Co6AlBi (P4/mmm)

This crystal was modelled from Ni6AlBi (P4/mmm; itself made from Ni3Ge by substitution) by replacing Ni by Co.

How was it computed?
The geometry is from PBEsol (GPAW, 650 eV cutoff) under symmetry constraints. Values from the machine-learned potential PET-OMat-S follow a separate relaxation.

Computing times, on virtual CPUs of a shared server
Method | k-points | One run
PBEsol (GPAW) | 10×10×5 | 3.3 min on 8 CPUs
PET-OMat-S | n/a | under 1 s on 1 CPU
One run is the wall time to compute the 8-atom cell from scratch, at fixed geometry with those k-points, plus any analysis of its bands, orbitals and charges, which differs between methods.

The density of states is a broadened average over interpolated bands, and can be 20% or more from the value at the Fermi level itself. The spins were started parallel, and another order may lie lower.

Where are the atoms?
{"space_group": "P4/mmm (No. 123)", "abc_angstrom": [3.73, 3.73, 6.97], "angles": [90, 90, 90], "sites": [["Al", "1b", 0, 0, 0.5], ["Co", "4i", 0, 0.5, 0.2744], ["Co", "1c", 0.5, 0.5, 0], ["Co", "1d", 0.5, 0.5, 0.5], ["Bi", "1a", 0, 0, 0]]}

What is known of its stability?
At 0 K, PET-OMat-S finds no imaginary vibration in a supercell of 64 atoms. In PBEsol it is unstable against its elements.

What does the calculation predict?
Formation energy (eV/atom): PBEsol gives 0.118, PET-OMat-S gives 0.137
Spin moment per atom (μB): PBEsol gives 0.79
Volume per atom (Å³): PBEsol gives 12.12, PET-OMat-S gives 12.57
Bulk modulus (GPa): PET-OMat-S gives 143
Density of states at E_F (states/eV per atom): PBEsol gives 1.39

It has no band gap in PBEsol, and the states at the Fermi level are mainly Co d.